Trigonal NaPb3Ta2O9 from first principles

This crystal was modelled from NaBa3Ta2O9 (P-3m1) by replacing Ba by Pb.

r2SCAN: meta-GGA DFT (our DFT code), gave the structure
HSE06: hybrid DFT (our DFT code), relaxed for itself
PBEsol: plane-wave DFT (our DFT code), relaxed for itself
MACE-MPA-0: machine-learned potential, relaxed for itself

Computing times, on virtual CPUs of a shared AMD EPYC server
Method | k-points | One run
r2SCAN (our DFT code) | 7×7×5 | 66 s on 1 CPU
r2SCAN (GPAW) | 7×7×5 | not given
PBEsol (our DFT code) | 7×7×5 | 34 s on 1 CPU
r2SCAN (our DFT code, second run) | 7×7×5 | 39 s on 1 CPU
HSE06 (our DFT code) | 7×7×5 | 49 s on 8 CPUs
MACE-MPA-0 | n/a | under 1 s on 1 CPU
One run is the wall time to compute the 15-atom cell from scratch, at fixed geometry with those k-points, plus any analysis of its bands, orbitals and charges, which differs between methods.

A machine-learned potential finds that this structure, once disturbed, distorts and gains at least 88 meV per atom. HSE06 tends to make a metal's bands too wide and its moments too large, so a GGA is often nearer to measurement. The density of states is a broadened average over interpolated bands, and can be 20% or more from the value at the Fermi level itself.

The crystal is trigonal (P-3m1). Its primitive cell in POSCAR format:
NaPb3Ta2O9
1.0
5.7995 0 0
-2.8997 5.0225 0
0 0 7.1401
O Na Pb Ta
9 1 3 2
Direct
0.5 0 0.5
0 0.5 0.5
0.5 0.5 0.5
0.1776 0.8224 0.82
0.8224 0.1776 0.18
0.1776 0.3552 0.82
0.8224 0.6448 0.18
0.6448 0.8224 0.82
0.3552 0.1776 0.18
0 0 0
0 0 0.5
0.3333 0.6667 0.121
0.6667 0.3333 0.879
0.3333 0.6667 0.6624
0.6667 0.3333 0.3376

Formation energy (eV/atom): r2SCAN gives −2.042, HSE06 gives −1.806, PBEsol gives −1.892, MACE-MPA-0 gives −2.077
Volume per atom (Å³): r2SCAN gives 13.87, HSE06 gives 13.86, PBEsol gives 13.74, MACE-MPA-0 gives 14.46
Density of states within 0.4 eV of E_F (states/eV per atom): r2SCAN gives 0.65, HSE06 gives 0.56, PBEsol gives 0.67
Highest phonon at Γ (cm⁻¹): PBEsol gives 833, MACE-MPA-0 gives 798

It has no band gap in r2SCAN, and the states at the Fermi level are mainly O p. It has none in HSE06 either.

At 0 K, PBEsol finds it unstable, with imaginary vibration at the zone centre (down to 150i cm⁻¹).